Relaxed structures: Ti2Nb2CN

In Ti2Nb2CN, every Ti atom was replaced by V, Mo, Hf or W. Each began in the structure of Ti2Nb2CN, and the atoms and the lattice relaxed within its symmetry.

Ti2Nb2CN (P3m1), relaxed in OFR2 (VASP):
{"group": "P3m1", "cell": {"a": 3.058, "c": 9.745}, "sites": [["C", "1a", 0, 0, 0.5062], ["N", "1a", 0, 0, 0.9918], ["Nb", "1b", "1/3", "2/3", 0.1221], ["Nb", "1c", "2/3", "1/3", 0.3757], ["Ti", "1b", "1/3", "2/3", 0.6274], ["Ti", "1c", "2/3", "1/3", 0.8768]]}

V2Nb2CN (P3m1), relaxed in PBEsol (VASP):
{"group": "P3m1", "cell": {"a": 2.999, "c": 9.307}, "sites": [["C", "1a", 0, 0, 0.5209], ["N", "1a", 0, 0, 0.9786], ["Nb", "1b", "1/3", "2/3", 0.1144], ["Nb", "1c", "2/3", "1/3", 0.3815], ["V", "1b", "1/3", "2/3", 0.6344], ["V", "1c", "2/3", "1/3", 0.8702]]}

V2Nb2CN (P3m1), relaxed in OFR2 (VASP):
{"group": "P3m1", "cell": {"a": 3.005, "c": 9.347}, "sites": [["C", "1a", 0, 0, 0.5214], ["N", "1a", 0, 0, 0.9782], ["Nb", "1b", "1/3", "2/3", 0.1155], ["Nb", "1c", "2/3", "1/3", 0.3805], ["V", "1b", "1/3", "2/3", 0.6354], ["V", "1c", "2/3", "1/3", 0.869]]}

Mo2Nb2CN (P3m1), relaxed in PBEsol (VASP):
{"group": "P3m1", "cell": {"a": 3.084, "c": 9.396}, "sites": [["C", "1a", 0, 0, 0.5083], ["Mo", "1b", "1/3", "2/3", 0.6297], ["Mo", "1c", "2/3", "1/3", 0.8733], ["N", "1a", 0, 0, 0.9935], ["Nb", "1b", "1/3", "2/3", 0.1167], ["Nb", "1c", "2/3", "1/3", 0.3785]]}

Mo2Nb2CN (P3m1), relaxed in OFR2 (VASP):
{"group": "P3m1", "cell": {"a": 3.093, "c": 9.424}, "sites": [["C", "1a", 0, 0, 0.5081], ["Mo", "1b", "1/3", "2/3", 0.6307], ["Mo", "1c", "2/3", "1/3", 0.8723], ["N", "1a", 0, 0, 0.9938], ["Nb", "1b", "1/3", "2/3", 0.1176], ["Nb", "1c", "2/3", "1/3", 0.3775]]}

Hf2Nb2CN (P3m1), relaxed in PBEsol (VASP):
{"group": "P3m1", "cell": {"a": 3.15, "c": 10.105}, "sites": [["C", "1a", 0, 0, 0.4895], ["Hf", "1b", "1/3", "2/3", 0.6215], ["Hf", "1c", "2/3", "1/3", 0.8836], ["N", "1a", 0, 0, 0.0083], ["Nb", "1b", "1/3", "2/3", 0.1269], ["Nb", "1c", "2/3", "1/3", 0.3702]]}

Hf2Nb2CN (P3m1), relaxed in OFR2 (VASP):
{"group": "P3m1", "cell": {"a": 3.159, "c": 10.126}, "sites": [["C", "1a", 0, 0, 0.4897], ["Hf", "1b", "1/3", "2/3", 0.6226], ["Hf", "1c", "2/3", "1/3", 0.8823], ["N", "1a", 0, 0, 0.0078], ["Nb", "1b", "1/3", "2/3", 0.1277], ["Nb", "1c", "2/3", "1/3", 0.3698]]}

W2Nb2CN (P3m1), relaxed in PBEsol (VASP):
{"group": "P3m1", "cell": {"a": 3.083, "c": 9.41}, "sites": [["C", "1a", 0, 0, 0.5087], ["N", "1a", 0, 0, 0.9926], ["Nb", "1b", "1/3", "2/3", 0.1172], ["Nb", "1c", "2/3", "1/3", 0.3787], ["W", "1b", "1/3", "2/3", 0.6324], ["W", "1c", "2/3", "1/3", 0.8704]]}

W2Nb2CN (P3m1), relaxed in OFR2 (VASP):
{"group": "P3m1", "cell": {"a": 3.091, "c": 9.431}, "sites": [["C", "1a", 0, 0, 0.509], ["N", "1a", 0, 0, 0.9925], ["Nb", "1b", "1/3", "2/3", 0.1179], ["Nb", "1c", "2/3", "1/3", 0.3779], ["W", "1b", "1/3", "2/3", 0.6334], ["W", "1c", "2/3", "1/3", 0.8693]]}

Hf2Nb2CN (P3m1), held on the lattice of Ti2Nb2CN, relaxed in r2SCAN (VASP):
{"group": "P3m1", "cell": {"a": 3.072, "c": 9.79}, "sites": [["C", "1a", 0, 0, 0.491], ["Hf", "1b", "1/3", "2/3", 0.6265], ["Hf", "1c", "2/3", "1/3", 0.8777], ["N", "1a", 0, 0, 0.0068], ["Nb", "1b", "1/3", "2/3", 0.1292], ["Nb", "1c", "2/3", "1/3", 0.3687]]}

Hf2Nb2CN (P3m1), held on the lattice of Ti2Nb2CN, relaxed in PBEsol (VASP):
{"group": "P3m1", "cell": {"a": 3.05, "c": 9.707}, "sites": [["C", "1a", 0, 0, 0.4911], ["Hf", "1b", "1/3", "2/3", 0.6265], ["Hf", "1c", "2/3", "1/3", 0.8784], ["N", "1a", 0, 0, 0.0072], ["Nb", "1b", "1/3", "2/3", 0.1287], ["Nb", "1c", "2/3", "1/3", 0.3682]]}

Hf2Nb2CN (P3m1), held on the lattice of Ti2Nb2CN, relaxed in OFR2 (VASP):
{"group": "P3m1", "cell": {"a": 3.058, "c": 9.746}, "sites": [["C", "1a", 0, 0, 0.491], ["Hf", "1b", "1/3", "2/3", 0.6272], ["Hf", "1c", "2/3", "1/3", 0.8775], ["N", "1a", 0, 0, 0.007], ["Nb", "1b", "1/3", "2/3", 0.1294], ["Nb", "1c", "2/3", "1/3", 0.3679]]}
